Relaxed structures: Cu2Cd3Sn3O8

One point defect at a time was put into Cu2Cd3Sn3O8: O vacancy (next to 1 Cu and 1 Sn); Sn vacancy (site 1 of 2); Cd-on-Sn antisite (site 1 of 2). The perfect cell has 32 atoms. Its lattice was held, and the atoms relaxed.

A neutral O vacancy (next to 1 Cu and 1 Sn) in Cu2Cd3Sn3O8 (C2), 32-atom cell, relaxed in r2SCAN:
31
Lattice="7.903 0 -0.0781 0 -8.1392 0 -3.8433 4.0696 -7.2604" pbc="T T T"
Sn 4.053 1.059 -7.321
Sn 0.149 -3.02 -7.223
O -2.624 2.658 -6.659
O 1.34 -1.478 -6.583
Sn -2.405 -1.305 -5.846
Sn 1.553 2.854 -5.836
O 3.955 -2.547 -5.597
O 2.871 1.31 -5.555
O -0.083 1.665 -5.556
O -1.027 -2.839 -5.431
Cu 1.969 -1.057 -4.936
Cu -1.857 -5.303 -4.838
O -2.074 -0.462 -3.987
O 1.83 -4.548 -3.919
Cd 4.086 -3.783 -3.758
Cd 0.302 -2.841 -3.734
Cd 0.104 0.415 -3.722
Cd 4.073 1.078 -3.715
O 2.34 -0.387 -3.269
Cu 6.048 -1.205 -2.386
Cu 2.056 -5.235 -2.213
Sn 6.428 -5.235 -2.076
O 0.058 -6.581 -1.868
O 5.015 -6.737 -1.754
O 1.059 -2.581 -1.757
O 3.979 -2.604 -1.846
Sn 2.552 -1.221 -1.39
O 6.495 -1.562 -0.623
O 2.578 -5.608 -0.455
Cd 7.76 -7.835 -0.163
Cd 4.096 -3.817 -0.075

A neutral O vacancy (next to 1 Cu and 1 Sn) in Cu2Cd3Sn3O8 (C2), 32-atom cell, relaxed in PBEsol:
31
Lattice="7.8629 0 -0.0301 0 -8.1001 0 -3.8678 4.05 -7.2525" pbc="T T T"
Sn 3.981 1.033 -7.28
Sn 0.126 -3.005 -7.192
O -2.641 2.632 -6.654
O 1.329 -1.431 -6.608
Sn -2.448 -1.305 -5.813
Sn 1.492 2.83 -5.796
O 3.862 -2.554 -5.525
O 2.79 1.257 -5.511
O -0.169 1.655 -5.494
O -1.055 -2.832 -5.395
Cu 1.939 -1.008 -4.947
Cu -1.863 -5.304 -4.841
O 5.741 -0.447 -3.99
O 1.784 -4.519 -3.891
Cd 4.06 -3.813 -3.708
Cd 0.29 -2.786 -3.725
Cd 0.053 0.388 -3.671
Cd 4.015 1.124 -3.676
O 2.292 -0.37 -3.262
Cu 5.976 -1.19 -2.321
Cu 2.015 -5.219 -2.196
Sn 6.388 -5.193 -2.004
O 0.101 -6.515 -1.848
O 1.083 -2.621 -1.762
O 4.02 -2.581 -1.826
O 5.018 -6.753 -1.738
Sn 2.546 -1.215 -1.387
O 6.469 -1.527 -0.572
O 2.568 -5.583 -0.451
Cd 7.754 -7.79 -0.113
Cd 4.007 -3.78 -0.037

A neutral Sn vacancy (site 1 of 2) in Cu2Cd3Sn3O8 (C2), 32-atom cell, relaxed in r2SCAN:
31
Lattice="7.903 0 -0.0781 0 -8.1392 0 -3.8433 4.0696 -7.2604" pbc="T T T"
O -2.332 3.064 -7.226
Sn -3.496 1.3 -7.069
O 1.676 -1.693 -6.981
Sn 0.142 -3.015 -6.841
O 0.394 1.241 -5.763
Sn 1.693 2.748 -5.844
O 4.177 -2.342 -5.646
Sn -2.173 -1.093 -5.637
Cu -2.023 -4.918 -5.387
O 3.527 1.967 -5.384
Cu 2.014 -1.141 -5.194
O -0.776 -2.53 -5.087
O 1.798 -4.69 -3.873
Cd 3.825 -3.661 -3.923
O 5.843 -0.293 -3.795
Cd 0.009 0.699 -3.669
O 5.635 -4.96 -3.63
O 2.013 -0.387 -3.512
Cd 4.239 1.314 -3.352
Cd -0.31 -3.993 -3.165
Cu 6.02 -1.295 -2.183
O 0.226 -6.034 -2.063
Cu 2.16 -5.3 -2.079
O 3.953 -2.534 -2.049
O 0.979 -2.81 -1.779
Sn 2.417 -1.304 -1.804
O 3.748 0.248 -1.418
Cd 4.542 -3.878 -0.457
O 6.365 -2.163 -0.542
Cd 7.393 -6.859 -0.401
O 2.73 -5.506 -0.236

A neutral Sn vacancy (site 1 of 2) in Cu2Cd3Sn3O8 (C2), 32-atom cell, relaxed in PBEsol:
31
Lattice="7.8629 0 -0.0301 0 -8.1001 0 -3.8678 4.05 -7.2525" pbc="T T T"
O 1.658 -1.702 -6.981
Sn -3.516 1.305 -7.023
Sn 0.1 -3.003 -6.831
Sn 1.625 2.747 -5.792
O 0.266 1.279 -5.727
O 4.042 -2.276 -5.556
Sn -2.206 -1.076 -5.598
Cu -2.028 -4.846 -5.469
O 3.444 1.936 -5.295
Cu 2.016 -1.171 -5.201
O -0.852 -2.566 -5.07
Cd 3.816 -3.675 -3.876
O 1.749 -4.613 -3.837
O 5.638 -4.963 -3.663
O 5.802 -0.291 -3.695
Cd -0.015 0.698 -3.633
O 1.956 -0.414 -3.527
Cd 4.23 1.336 -3.297
Cd -0.346 -3.963 -3.116
Cu 2.137 -5.236 -2.06
Cu 5.958 -1.305 -2.106
O 0.243 -6.003 -2.035
O 3.978 -2.524 -2.02
Sn 2.4 -1.311 -1.816
O 1.02 -2.882 -1.726
O 3.746 0.233 -1.426
O 6.323 -2.163 -0.479
Cd 4.508 -3.858 -0.386
Cd 7.425 -6.916 -0.336
O 2.727 -5.463 -0.236
O 1.4 -0.894 -0.027

A neutral Cd-on-Sn antisite (site 1 of 2) in Cu2Cd3Sn3O8 (C2), 32-atom cell, relaxed in r2SCAN:
32
Lattice="7.903 0 -0.0781 0 -8.1392 0 -3.8433 4.0696 -7.2604" pbc="T T T"
Sn 0.145 -3.031 -7.262
Sn -3.674 1.129 -7.054
O 1.496 -1.464 -6.913
O -2.548 2.728 -6.566
Sn -2.33 -1.308 -5.873
Sn 1.546 2.85 -5.843
O 4.01 -2.52 -5.705
O 0.106 1.469 -5.659
O -0.864 -2.692 -5.482
O 3.016 1.484 -5.458
Cu 1.96 -1.173 -5.132
Cu -2.135 -4.963 -4.839
O -2.083 -0.459 -4.036
O 1.73 -4.516 -3.92
Cd 3.812 -3.488 -3.709
Cd 0.088 0.443 -3.738
Cd 3.973 0.982 -3.645
Cd 0.002 -3.005 -3.48
O 2.213 -0.561 -3.422
O 6.007 -4.218 -3.273
Cu 6.037 -1.209 -2.37
Cu 2.005 -5.247 -2.229
O 0.34 -6.656 -1.851
O 4.017 -2.367 -1.858
O 4.967 0.916 -1.788
Cd 6.417 -5.548 -1.667
O 1.135 -2.671 -1.639
Sn 2.48 -1.118 -1.456
O 6.562 -1.727 -0.626
O 2.619 -5.514 -0.463
Cd 7.78 -7.895 -0.219
Cd 4.129 -3.762 -0.24

A neutral Cd-on-Sn antisite (site 1 of 2) in Cu2Cd3Sn3O8 (C2), 32-atom cell, relaxed in PBEsol:
32
Lattice="7.8629 0 -0.0301 0 -8.1001 0 -3.8678 4.05 -7.2525" pbc="T T T"
Sn 0.093 -3.024 -7.243
Sn -3.727 1.104 -7.074
O 1.443 -1.456 -6.867
O -2.565 2.687 -6.565
Sn -2.384 -1.297 -5.848
Sn 1.485 2.846 -5.812
O 3.884 -2.493 -5.62
O 0.012 1.486 -5.6
O -0.946 -2.719 -5.464
O 2.921 1.429 -5.426
Cu 1.94 -1.188 -5.095
Cu -2.129 -4.971 -4.845
O -2.108 -0.429 -4.022
O 1.698 -4.473 -3.895
Cd 0.085 0.407 -3.713
Cd 3.797 -3.515 -3.645
Cd 3.932 1.045 -3.617
Cd -0.028 -2.946 -3.485
O 2.22 -0.551 -3.405
O 5.986 -4.226 -3.235
Cu 5.983 -1.149 -2.314
Cu 1.976 -5.211 -2.217
O 0.374 -6.618 -1.845
O 4.027 -2.374 -1.813
O 4.957 0.902 -1.78
O 1.128 -2.699 -1.657
Cd 6.402 -5.527 -1.614
Sn 2.468 -1.126 -1.439
O 6.529 -1.656 -0.583
O 2.601 -5.48 -0.464
Cd 4.083 -3.74 -0.168
Cd 7.783 -7.838 -0.149
